Relaxed structures: TaNbCo4

One point defect at a time was put into TaNbCo4: Co vacancy; Ta-on-Co antisite; Ta vacancy. The perfect cell has 24 atoms. Its lattice was held, and the atoms relaxed.

A neutral Ta-on-Co antisite in TaNbCo4 (F-43m), 24-atom cell, spin-polarized, relaxed in PBEsol (VASP):
{"group": "R3m", "cell": {"a": 9.384, "c": 11.493}, "sites": [["Co", "9b", 0.0856, 0.1711, 0.544], ["Co", "9b", 0.1668, 0.3335, 0.7084], ["Co", "9b", 0.1706, 0.0853, 0.2065], ["Co", "18c", 0.0847, 0.4178, 0.5418], ["Nb", "3a", 0, 0, 0.7535], ["Nb", "9b", 0.0127, 0.5063, 0.7492], ["Ta", "3a", 0, 0, 0.3753], ["Ta", "3a", 0, 0, 0.9985], ["Ta", "9b", 0.1735, 0.3471, 0.3326]]}
